Crystal record: Sc2NF2Br (P-6m2)

Sc2NF2Br was modelled from Y2NF2Cl (P-6m2; itself made from YSF by substitution) by replacing Cl by Br, then replacing Y by Sc.

Method
Structure relaxed by LDA in the program GPAW. Relaxed separately: the machine-learned potential PET-MAD-S 1.6.

Computing times, on virtual CPUs of a shared server
Method | k-points | One run
LDA (GPAW) | 7×7×2 | 4.9 min on 4 CPUs
PET-MAD-S 1.6 | n/a | under 1 s on 1 CPU
One run is the wall time to compute the 12-atom cell from scratch, at fixed geometry with those k-points, plus any analysis of its bands, orbitals and charges, which differs between methods.

A machine-learned potential finds that this structure, once disturbed, distorts and gains at least 45 meV per atom. The formation energy's elemental references include the Br2 molecule.

Structure
The crystal is hexagonal (P-6m2). Its primitive cell in extended XYZ format, in Å:
12
Lattice="3.6592 0 0 -1.8296 3.169 0 0 0 14.3753" pbc="T T T"
N 1.83 1.056 5.074
N 1.83 1.056 9.301
F 0 2.113 7.188
F 0 0 7.188
F 0 0 0
F 1.83 1.056 0
Br 0 2.113 2.6
Br 0 2.113 11.775
Sc 1.83 1.056 7.188
Sc 0 2.113 0
Sc 0 0 4.639
Sc 0 0 9.737

Properties
Property | Method and value
Band gap (eV) | LDA gives 1.64
Formation energy (eV/atom) | LDA gives −2.837, PET-MAD-S 1.6 gives −2.848
Volume per atom (Å³) | LDA gives 13.89, PET-MAD-S 1.6 gives 14.93
Bulk modulus (GPa) | PET-MAD-S 1.6 gives 106

In LDA the gap is indirect; the conduction edge is mainly Sc d.

Stability
At 0 K, PET-MAD-S 1.6 finds it unstable, with imaginary vibration at the zone centre (down to 226i cm⁻¹).